Relaxed structures: Hf3Nb3TiC7

One point defect at a time was put into Hf3Nb3TiC7: Nb vacancy (site 2 of 3); Hf vacancy (site 1 of 3); Hf vacancy (site 3 of 3). The perfect cell has 42 atoms. Its lattice was held, and the atoms relaxed.

Hf3Nb3TiC7 (Cm), relaxed in r2SCAN:
{"group": "Cm", "cell": {"a": 5.551, "b": 3.205, "c": 18.361, "beta": 95.78}, "sites": [["C", "2a", 0.0736, 0, 0.2207], ["C", "2a", 0.1414, 0.5, 0.9242], ["C", "2a", 0.2145, 0, 0.6434], ["C", "2a", 0.287, 0.5, 0.361], ["C", "2a", 0.3575, 0, 0.0723], ["C", "2a", 0.4278, 0.5, 0.7834], ["C", "2a", 0.4985, 0, 0.4956], ["Hf", "2a", 0.2157, 0.5, 0.1467], ["Hf", "2a", 0.3558, 0.5, 0.5676], ["Hf", "2a", 0.4995, 0.5, 0.9986], ["Nb", "2a", 0.0718, 0.5, 0.7145], ["Nb", "2a", 0.284, 0, 0.8528], ["Nb", "2a", 0.4307, 0, 0.2917], ["Ti", "2a", 0.1423, 0, 0.4274]]}

Hf3Nb3TiC7 (Cm), relaxed in PBEsol:
{"group": "Cm", "cell": {"a": 5.511, "b": 3.182, "c": 18.23, "beta": 95.78}, "sites": [["C", "2a", 0.0738, 0, 0.2211], ["C", "2a", 0.1413, 0.5, 0.9239], ["C", "2a", 0.2145, 0, 0.6433], ["C", "2a", 0.2871, 0.5, 0.3613], ["C", "2a", 0.3575, 0, 0.0725], ["C", "2a", 0.4278, 0.5, 0.7833], ["C", "2a", 0.4983, 0, 0.4951], ["Hf", "2a", 0.2157, 0.5, 0.1469], ["Hf", "2a", 0.3558, 0.5, 0.5675], ["Hf", "2a", 0.4995, 0.5, 0.9986], ["Nb", "2a", 0.0715, 0.5, 0.7142], ["Nb", "2a", 0.2842, 0, 0.8529], ["Nb", "2a", 0.4307, 0, 0.292], ["Ti", "2a", 0.1424, 0, 0.4274]]}

A neutral Nb vacancy (site 2 of 3) in Hf3Nb3TiC7 (Cm), 42-atom cell, relaxed in r2SCAN:
41
Lattice="-4.8077 2.7757 0 4.8077 2.7757 0 -1.6026 -0.9252 -18.2677" pbc="T T T"
C -1.604 0.924 -16.949
C 1.603 0.927 -16.95
C 0.002 3.7 -16.95
Hf 0 0 -15.599
Hf -1.603 2.775 -15.599
Hf 1.603 2.776 -15.599
C -3.206 1.851 -14.231
C 0 1.851 -14.231
C -1.602 4.625 -14.231
Nb -1.603 0.925 -12.921
Nb 1.603 0.925 -12.937
Nb 0 3.701 -12.937
C -0.002 0.001 -11.672
C -1.603 2.774 -11.672
C 1.605 2.777 -11.671
Ti -3.225 1.861 -10.423
Ti 0.02 1.862 -10.423
Ti -1.603 4.604 -10.423
C -1.603 0.925 -9.192
C 1.602 0.925 -9.222
C 0 3.701 -9.222
Hf -0.028 0.016 -7.851
Hf -1.603 2.743 -7.851
Hf 1.631 2.792 -7.851
C -3.289 1.899 -6.527
C 0.083 1.899 -6.526
C -1.602 4.529 -6.527
Nb 1.603 0.926 -5.299
Nb 0.001 3.701 -5.299
C -4.767 2.752 -3.902
C -1.602 2.823 -3.902
C 1.562 2.752 -3.903
Nb -3.173 1.832 -2.731
Nb -0.033 1.831 -2.731
Nb 3.205 1.888 -2.731
C -1.603 0.925 -1.389
C 1.603 0.925 -1.4
C 0 3.701 -1.4
Hf -4.803 2.773 -0.042
Hf -1.603 2.782 -0.042
Hf 1.597 2.772 -0.042

A neutral Nb vacancy (site 2 of 3) in Hf3Nb3TiC7 (Cm), 42-atom cell, relaxed in PBEsol:
41
Lattice="-4.7729 2.7556 0 4.7729 2.7556 0 -1.591 -0.9185 -18.1368" pbc="T T T"
C -1.593 0.918 -16.828
C 1.591 0.921 -16.829
C 0.002 3.673 -16.829
Hf 0 0 -15.484
Hf -1.591 2.755 -15.484
Hf 1.592 2.756 -15.484
C -3.182 1.838 -14.122
C -0.001 1.837 -14.122
C -1.591 4.592 -14.122
Nb -1.592 0.918 -12.826
Nb 1.591 0.919 -12.837
Nb 0 3.674 -12.837
C -0.002 0.001 -11.58
C -1.591 2.754 -11.58
C 1.593 2.757 -11.579
Ti -3.199 1.846 -10.348
Ti 0.017 1.847 -10.348
Ti -1.592 4.573 -10.348
C 1.591 0.919 -9.158
C 0 3.674 -9.158
C -1.591 0.919 -9.134
Hf -0.025 0.015 -7.792
Hf -1.591 2.727 -7.792
Hf 1.616 2.77 -7.792
C -3.248 1.875 -6.477
C 0.066 1.875 -6.476
C -1.591 4.516 -6.477
Nb 1.591 0.919 -5.247
Nb 0.001 3.674 -5.247
C -4.747 2.741 -3.896
C 1.565 2.741 -3.897
C -1.591 2.786 -3.896
Nb -3.151 1.82 -2.709
Nb -0.031 1.819 -2.709
Nb 3.182 1.873 -2.709
C -1.591 0.918 -1.388
C 1.591 0.918 -1.401
C 0 3.675 -1.401
Hf -4.768 2.753 -0.046
Hf -1.591 2.761 -0.046
Hf 1.586 2.753 -0.046

A neutral Hf vacancy (site 1 of 3) in Hf3Nb3TiC7 (Cm), 42-atom cell, relaxed in r2SCAN:
41
Lattice="-4.8077 2.7757 0 4.8077 2.7757 0 -1.6026 -0.9252 -18.2677" pbc="T T T"
Hf -3.205 1.851 -18.251
Hf 0 1.85 -18.251
C 1.52 0.878 -16.895
C -1.602 1.021 -16.895
C 0.083 3.653 -16.895
Hf -0.028 -0.016 -15.65
Hf -1.602 2.808 -15.649
Hf 1.631 2.76 -15.649
C -3.205 1.851 -14.212
C 0.001 1.85 -14.212
C 3.205 1.851 -14.247
Nb -1.601 0.941 -12.956
Nb 1.59 0.918 -12.956
Nb 0.014 3.695 -12.956
C -0.002 -0.001 -11.683
C -1.602 2.779 -11.682
C 1.606 2.774 -11.682
Ti 3.204 1.85 -10.456
Ti -3.205 1.85 -10.447
Ti 0 1.85 -10.447
C -1.602 0.926 -9.22
C 1.602 0.925 -9.22
C 0.001 3.7 -9.22
Hf -0.001 0 -7.897
Hf -1.603 2.776 -7.889
Hf 1.603 2.776 -7.889
C 0 1.847 -6.511
C -3.208 1.852 -6.511
C 3.208 1.852 -6.511
Nb -1.597 0.923 -5.228
Nb 1.598 0.923 -5.227
Nb 0.001 3.707 -5.228
C 0 0 -3.956
C -1.603 2.776 -3.959
C 1.603 2.775 -3.959
Nb -0.002 1.805 -2.615
Nb -3.246 1.872 -2.615
Nb 3.242 1.872 -2.614
C -1.658 0.957 -1.465
C 1.657 0.957 -1.465
C 0 3.637 -1.465

A neutral Hf vacancy (site 1 of 3) in Hf3Nb3TiC7 (Cm), 42-atom cell, relaxed in PBEsol:
41
Lattice="-4.7729 2.7556 0 4.7729 2.7556 0 -1.591 -0.9185 -18.1368" pbc="T T T"
Hf -3.182 1.837 -18.132
Hf 0 1.837 -18.132
C 1.522 0.879 -16.781
C -1.591 0.998 -16.781
C 0.069 3.635 -16.781
Hf -0.024 -0.014 -15.527
Hf 1.615 2.742 -15.526
Hf -1.59 2.783 -15.526
C -3.182 1.838 -14.114
C 0.001 1.837 -14.114
C 3.182 1.837 -14.143
Nb -1.59 0.931 -12.86
Nb 1.58 0.912 -12.86
Nb 0.011 3.668 -12.86
C -0.002 -0.001 -11.596
C -1.591 2.759 -11.595
C 1.594 2.754 -11.595
Ti -3.181 1.837 -10.375
Ti 0 1.838 -10.375
Ti 3.181 1.836 -10.382
C -1.591 0.919 -9.163
C 1.59 0.918 -9.162
C 0.001 3.674 -9.163
Hf 0 0 -7.84
Hf -1.591 2.756 -7.833
Hf 1.591 2.755 -7.833
C -3.184 1.839 -6.462
C 0 1.834 -6.462
C 3.184 1.838 -6.462
Nb -1.586 0.916 -5.188
Nb 1.586 0.916 -5.187
Nb 0 3.68 -5.188
C 0 0 -3.926
C -1.591 2.755 -3.924
C 1.591 2.756 -3.924
Nb -0.001 1.795 -2.607
Nb -3.219 1.858 -2.607
Nb 3.218 1.858 -2.606
C -1.633 0.942 -1.44
C 1.632 0.942 -1.44
C -0.001 3.626 -1.44

A neutral Hf vacancy (site 3 of 3) in Hf3Nb3TiC7 (Cm), 42-atom cell, relaxed in r2SCAN:
41
Lattice="-4.8077 2.7757 0 4.8077 2.7757 0 -1.6026 -0.9252 -18.2677" pbc="T T T"
Hf -3.177 1.867 -18.235
Hf -0.029 1.867 -18.236
Hf -1.603 4.593 -18.236
C -1.603 0.832 -17
C 1.522 0.972 -17
C 0.08 3.747 -17
Hf 0 0 -15.63
Hf 1.603 2.776 -15.63
C -3.262 1.818 -14.163
C 0.057 1.818 -14.162
C 3.205 1.916 -14.162
Nb -1.603 0.957 -13.002
Nb -3.178 3.685 -13.002
Nb -0.027 3.685 -13.003
C 0 0 -11.666
C -1.603 2.776 -11.679
C 1.603 2.776 -11.666
Ti -3.219 1.843 -10.464
Ti 0.013 1.844 -10.463
Ti 3.205 1.865 -10.463
C -1.602 0.925 -9.215
C 1.603 0.926 -9.215
C 0 3.701 -9.217
Hf 0 0 -7.887
Hf -1.602 2.776 -7.895
Hf 1.603 2.776 -7.887
C -3.206 1.85 -6.514
C 0 1.852 -6.513
C -1.602 4.625 -6.513
Nb -1.602 0.927 -5.219
Nb -3.204 3.701 -5.219
Nb -0.001 3.7 -5.219
C -4.808 2.772 -3.949
C -1.599 2.778 -3.949
C 1.599 2.778 -3.949
Nb -0.001 1.839 -2.67
Nb -3.195 1.856 -2.67
Nb 3.195 1.856 -2.67
C -1.603 0.925 -1.411
C 1.602 0.925 -1.411
C 0 3.701 -1.384

A neutral Hf vacancy (site 3 of 3) in Hf3Nb3TiC7 (Cm), 42-atom cell, relaxed in PBEsol:
41
Lattice="-4.7729 2.7556 0 4.7729 2.7556 0 -1.591 -0.9185 -18.1368" pbc="T T T"
Hf -3.157 1.851 -18.112
Hf -0.025 1.851 -18.112
Hf -1.591 4.564 -18.112
C -1.591 0.841 -16.868
C 1.524 0.957 -16.868
C 0.066 3.713 -16.868
Hf 0.001 0 -15.503
Hf 1.591 2.756 -15.503
C -3.224 1.813 -14.072
C 0.042 1.813 -14.072
C 3.182 1.885 -14.072
Nb -1.59 0.948 -12.896
Nb -3.156 3.66 -12.896
Nb -0.025 3.66 -12.897
C 0 0 -11.586
C -1.591 2.756 -11.594
C 1.591 2.756 -11.586
Ti -3.194 1.83 -10.391
Ti 0.011 1.831 -10.391
Ti 3.182 1.85 -10.391
C -1.591 0.919 -9.161
C -3.181 3.674 -9.161
C -0.001 3.674 -9.162
Hf 0 0 -7.835
Hf -1.591 2.756 -7.841
Hf 1.591 2.756 -7.835
C -3.183 1.837 -6.467
C 0 1.838 -6.466
C -1.59 4.592 -6.466
Nb -1.591 0.919 -5.184
Nb -3.181 3.674 -5.184
Nb -0.001 3.674 -5.186
C -4.773 2.752 -3.92
C -1.588 2.757 -3.92
C 1.588 2.758 -3.92
Nb -3.174 1.842 -2.65
Nb 0 1.828 -2.65
Nb 3.174 1.842 -2.65
C -1.591 0.918 -1.393
C 1.591 0.918 -1.393
C 0 3.674 -1.372
